Monoclinic MgZn3Se2Te2 from first principles

MgZn3Se2Te2 was built from Zn2SeTe (I-42d) by replacing 25% of the Zn by Mg in an ordered pattern.

Method
The geometry is from r2SCAN (our DFT code, 500 eV cutoff) under symmetry constraints. Single-point runs followed with the hybrid HSE06 (VASP). Values from PBEsol (our DFT code) follow a separate relaxation.

Computing times, on virtual CPUs of a shared AMD EPYC server
Method | k-points | One run
r2SCAN (our DFT code) | 6×6×6 | 3.2 min on 2 CPUs
PBEsol (our DFT code) | 6×6×6 | 2.4 min on 1 CPU
HSE06 (VASP) | 3×3×3 | not given
One run is the wall time to compute the 8-atom cell from scratch, at fixed geometry with those k-points, plus any analysis of its bands, orbitals and charges, which differs between methods.

Spin-orbit coupling is left out of the properties listed below, though the crystal holds Te.

Structure
The crystal is monoclinic (C2). Its primitive cell in extended XYZ format, in Å:
8
Lattice="-3.0096 2.9851 5.9701 2.965 -2.9851 5.9477 3.0096 2.9851 -5.9701" pbc="T T T"
Mg 1.477 1.3 4.464
Zn 4.343 1.5 1.474
Zn 1.499 1.63 -1.495
Zn -1.389 1.5 7.453
Se 3.035 -0.039 2.917
Se 2.929 2.946 0.04
Te -0.05 3.044 2.951
Te 0.039 0.059 0.029

Mg has 2 Se at 2.57 and 2 Te at 2.77 Å; Zn has 2 Se at 2.48 and 2 Te at 2.63 to 2.65 Å.

Properties
Property | r2SCAN | HSE06 | PBEsol
Band gap (eV) | 1.99 | 2.41 | 1.38
Formation energy (eV/atom) | −0.821 | n/a | −0.635
Volume per atom (Å³) | 26.57 | n/a | 26.09
Mean static permittivity | 9.4 | n/a | 10.2
Harmonic-mean electron mass (m_e) | 0.140 | n/a | n/a
Harmonic-mean hole mass (m_e) | 0.36 | n/a | n/a

In r2SCAN the gap is direct; the valence edge is mainly Te p and Se p.

Stability
At 0 K, r2SCAN finds no imaginary vibration at the zone centre. Its r2SCAN energy of mixing from Zn2SeTe and Mg2SeTe in the I-42d structure is +11 meV/atom.